Computed properties of LaTaP2Br2 (R-3m)

This crystal was modelled from GdTaP2Cl2 (R-3m; itself made from CeO2 by substitution) by replacing Gd by La, then replacing Cl by Br.

Our DFT code relaxed the cell in PBE, with our DFT code's soft PAW datasets, plane waves to 420 eV, Gaussian smearing of 0.1 eV. That geometry also served for r2SCAN (our DFT code).

Computing times, on virtual CPUs of a shared Intel Xeon (Granite Rapids) server
Method | k-points | One run
PBE (our DFT code) | 9×9×9 | 64 s on 1 CPU
r2SCAN (our DFT code) | 9×9×9 | 3.4 min on 2 CPUs
One run is the wall time to compute the 6-atom cell from scratch, at fixed geometry with those k-points, plus any analysis of its bands, orbitals and charges, which differs between methods.

A machine-learned potential finds that this structure, once disturbed, distorts and gains at least 265 meV per atom. The density of states is a broadened average over interpolated bands, and can be 20% or more from the value at the Fermi level itself. The formation energy's elemental references include the Br2 molecule and orthorhombic P.

Property | Method and value
Formation energy (eV/atom) | PBE gives −0.531
Volume per atom (Å³) | PBE gives 24.93
Density of states at E_F (states/eV per atom) | PBE gives 0.29, r2SCAN gives 0.19

It has no band gap in PBE, and the states at the Fermi level are mainly P p and Ta d. Local-orbital rev-vdW-DF2 in the program CP2K disagrees on the density of states at E_F, giving 0.55 states/eV per atom. The machine-learned potential SevenNet-l3i5 has no result, as it relaxes the parent to another structure.

The crystal is trigonal (R-3m). Its primitive cell in extended XYZ format, in Å:
6
Lattice="2.4796 4.2948 0 -2.4796 4.2948 0 0 -2.8632 7.0236" pbc="T T T"
P 0 2.863 1.11
P 0 2.863 5.914
Br 0 0 3.17
Br 0 5.726 3.854
La 0 0 0
Ta 0 2.863 3.512